Crystal record: Rb2YbCl4 (I4/mmm)

This crystal was modelled from Cs2YbCl4 (I4/mmm) by replacing Cs by Rb.

The geometry is from r2SCAN (our DFT code, 500 eV cutoff) under symmetry constraints. Values from the hybrid HSE06 (our DFT code) and PBEsol (our DFT code) follow a separate relaxation.

Computing times, on virtual CPUs of a shared AMD EPYC server
Method | k-points | One run
r2SCAN (our DFT code) | 7×7×7 | 74 s on 1 CPU
PBEsol (our DFT code) | 7×7×7 | 45 s on 1 CPU
r2SCAN+SOC (our DFT code) | 7×7×7 | 3.4 min on 2 CPUs
rMS-RPBEl (VASP) | 7×7×7 | not given
DD-RSH-CAM+SOC (our DFT code) | 4×4×4 | 7 min on 6 CPUs
HSE06 (our DFT code) | 7×7×7 | 2.1 min on 12 CPUs
One run is the wall time to compute the 7-atom cell from scratch, at fixed geometry with those k-points, plus any analysis of its bands, orbitals and charges, which differs between methods. One run of DD-RSH-CAM+SOC (our DFT code) leaves out the run for its permittivity.

Property | Method and value
Band gap (eV) | r2SCAN gives 0.55, HSE06 gives 2.56, PBEsol gives 0.32
Formation energy (eV/atom) | r2SCAN gives −2.417, HSE06 gives −2.268, PBEsol gives −2.150
Volume per atom (Å³) | r2SCAN gives 33.53, HSE06 gives 34.94, PBEsol gives 32.51
Bulk modulus (GPa) | PBEsol gives 21
Harmonic-mean electron mass (m_e) | r2SCAN gives 0.435, HSE06 gives 0.436, PBEsol gives 0.406
Shear modulus (GPa) | PBEsol gives 10

In r2SCAN the gap is direct; the valence edge is mainly Yb f; the conduction edge is mainly Rb s. The hybrid DD-RSH-CAM+SOC in our DFT code disagrees on the band gap, giving 6.62 eV. rMS-RPBEl typically makes a semiconductor's gap 0.8 eV too narrow. rMS-RPBEl in the program VASP disagrees on the band gap, giving 5.68 eV.

At 0 K, r2SCAN finds no imaginary vibration at the zone centre, though PBEsol finds a vibration that is very soft or unstable.

data_Rb2YbCl4
_symmetry_space_group_name_H-M 'I4/mmm'
_symmetry_Int_Tables_number 139
_cell_length_a 5.329
_cell_length_b 5.329
_cell_length_c 16.532
_cell_angle_alpha 90
_cell_angle_beta 90
_cell_angle_gamma 90
loop_
_atom_site_label
_atom_site_fract_x
_atom_site_fract_y
_atom_site_fract_z
Cl1 0 0.5 0
Cl2 0 0 0.164
Rb1 0 0 0.3589
Yb1 0 0 0

Yb has 6 Cl at 2.66 to 2.71 Å.